Tetragonal SrMg2Cd2 from first principles

SrMg2Cd2 was built from SrMg2Zn2 (I4/mmm) by replacing Zn by Cd.

We optimised the atoms and lattice with plane-wave PBEsol in our DFT code, keeping the symmetry. For comparison we relaxed it with the hybrid HSE06 (our DFT code), the machine-learned potential PET-OMat-S and r2SCAN (our DFT code).

Computing times, on virtual CPUs of a shared Intel Xeon server
Method | k-points | One run
PBEsol (our DFT code) | 8×8×8 | 51 s on 1 CPU
r2SCAN (our DFT code) | 8×8×8 | 42 s on 1 CPU
MS-PBEl (VASP) | 8×8×8 | not given
HISS (our DFT code) | 7×7×7 | 42 s on 6 CPUs
HSE06 (our DFT code) | 7×7×7 | 43 s on 6 CPUs
PET-OMat-S | n/a | under 1 s on 1 CPU
One run is the wall time to compute the 5-atom cell from scratch, at fixed geometry with those k-points, plus any analysis of its bands, orbitals and charges, which differs between methods.

HSE06 tends to make a metal's bands too wide and its moments too large, so a GGA is often nearer to measurement. The density of states is a broadened average over interpolated bands, and can be 20% or more from the value at the Fermi level itself.

The crystal is tetragonal (I4/mmm). Its primitive cell in extended XYZ format, in Å:
5
Lattice="0 -4.5397 0 -4.5397 0 0 2.2698 -2.2698 -6.4586" pbc="T T T"
Mg -2.27 -4.54 -3.229
Mg 0 -2.27 -3.229
Cd -2.27 -2.27 -1.4
Cd 0 -4.54 -5.059
Sr 0 0 0

At 0 K, PBEsol finds almost no stiffness against one strain.

Property | PBEsol | HSE06 | PET-OMat-S | r2SCAN
Formation energy (eV/atom) | −0.214 | −0.205 | −0.223 | −0.227
Volume per atom (Å³) | 26.62 | 28.02 | 28.00 | 27.39
Density of states at E_F (states/eV per atom) | 0.58 | 0.52 | n/a | 0.56
Highest phonon at Γ (cm⁻¹) | 224 | 215 | 212 | 219

It has no band gap in PBEsol. It has none in HISS or HSE06 either.